Relaxed structures: Hf4TaC5

Biaxial strain was applied to Hf4TaC5 in the (10-10) plane. Positive strain is tensile. Indices refer to the conventional cell of the ordered crystal (R-3m). On the cubic axes of the simpler crystal in which Hf and Ta aren't told apart, (10-10) is of the type {211}. The atoms and the rest of the lattice relaxed, so that the only stress is the imposed one.

Hf4TaC5 (R-3m), -1% biaxial strain in the (10-10) plane, relaxed in PBEsol (VASP):
{"group": "C2/m", "cell": {"a": 5.623, "b": 3.197, "c": 13.203, "beta": 98.05}, "sites": [["C", "2a", 0, 0, 0], ["C", "4i", 0.0991, 0.5, 0.7973], ["C", "4i", 0.1982, 0, 0.5946], ["Hf", "4i", 0.1007, 0, 0.302], ["Hf", "4i", 0.2002, 0.5, 0.1007], ["Ta", "2d", 0, 0.5, 0.5]]}

Hf4TaC5 (R-3m), +1% biaxial strain in the (10-10) plane, relaxed in PBEsol (VASP):
{"group": "C2/m", "cell": {"a": 5.566, "b": 3.262, "c": 13.469, "beta": 98.01}, "sites": [["C", "2a", 0, 0, 0], ["C", "4i", 0.099, 0.5, 0.7972], ["C", "4i", 0.1982, 0, 0.5944], ["Hf", "4i", 0.1006, 0, 0.302], ["Hf", "4i", 0.2002, 0.5, 0.1007], ["Ta", "2d", 0, 0.5, 0.5]]}

Hf4TaC5 (R-3m), +2% biaxial strain in the (10-10) plane, relaxed in PBEsol (VASP):
{"group": "C2/m", "cell": {"a": 5.538, "b": 3.294, "c": 13.601, "beta": 97.97}, "sites": [["C", "2a", 0, 0, 0], ["C", "4i", 0.099, 0.5, 0.7971], ["C", "4i", 0.1983, 0, 0.5943], ["Hf", "4i", 0.1005, 0, 0.302], ["Hf", "4i", 0.2002, 0.5, 0.1007], ["Ta", "2d", 0, 0.5, 0.5]]}

Hf4TaC5 (R-3m), +2% biaxial strain in the (10-10) plane, other dimensions held, relaxed in PBEsol (VASP):
{"group": "C2/m", "cell": {"a": 5.594, "b": 3.294, "c": 13.598, "beta": 97.88}, "sites": [["C", "2a", 0, 0, 0], ["C", "4i", 0.099, 0.5, 0.7971], ["C", "4i", 0.1982, 0, 0.5942], ["Hf", "4i", 0.1006, 0, 0.302], ["Hf", "4i", 0.2002, 0.5, 0.1007], ["Ta", "2d", 0, 0.5, 0.5]]}
